Computed properties of ZrNiAs (Cmcm)

ZrNiAs was modelled from ZrNiBi (Cmcm) by replacing Bi by As.

Method
VASP relaxed the cell in r2SCAN+D3(BJ), with PBE PAW potentials (Ni, As, Zr_sv), a 450 eV cutoff, Gaussian smearing of 0.1 eV. A copy was also relaxed with rev-vdW-DF2 (VASP).

Computing times, on virtual CPUs of a shared Intel Xeon server
Method | k-points | One run
r2SCAN+D3(BJ) (VASP) | 10×9×10 | not given
rev-vdW-DF2 (VASP) | 10×9×10 | not given
SCAN+rVV10 (VASP) | 10×9×10 | not given
PBEsol+DMFT (w2dynamics) | 10×10×10 | 9 min on 8 CPUs
One run is the wall time to compute the 6-atom cell from scratch, at fixed geometry with those k-points, plus any analysis of its bands, orbitals and charges, which differs between methods. DMFT's k-points and times are for primitive cells, which can have fewer atoms, and one run covers its bands and all the iterations of its loop.

The cell's proportions changed by 52% as it relaxed. The properties listed below are for a state with no moment on Ni. The density of states is a broadened average over interpolated bands, and can be 20% or more from the value at the Fermi level itself.

Properties
Formation energy (eV/atom): r2SCAN+D3(BJ) gives −0.595, rev-vdW-DF2 gives −0.555
Volume per atom (Å³): r2SCAN+D3(BJ) gives 16.60, rev-vdW-DF2 gives 16.84
Density of states at E_F (states/eV per atom): r2SCAN+D3(BJ) gives 0.72, rev-vdW-DF2 gives 0.85

It has no band gap in r2SCAN+D3(BJ), and the states at the Fermi level are mainly Ni d and Zr d. Dynamical mean-field theory (PBEsol+DMFT in w2dynamics; U = 8.5 eV and J = 0.93 eV on Ni d; a static U of 2 eV on As p) describes the paramagnet at 600 K. Such results depend on U and J, and some true Mott insulators stay metals. The paramagnet is a Fermi liquid. It has a mass enhancement of 1.1 and no large unscreened d moment.

Structure
data_ZrNiAs
_symmetry_space_group_name_H-M 'Cmcm'
_symmetry_Int_Tables_number 63
_cell_length_a 3.614
_cell_length_b 14.017
_cell_length_c 3.933
_cell_angle_alpha 90
_cell_angle_beta 90
_cell_angle_gamma 90
loop_
_atom_site_label
_atom_site_fract_x
_atom_site_fract_y
_atom_site_fract_z
Ni1 0 0.5484 0.25
Zr1 0 0.0985 0.75
As1 0 0.7067 0.25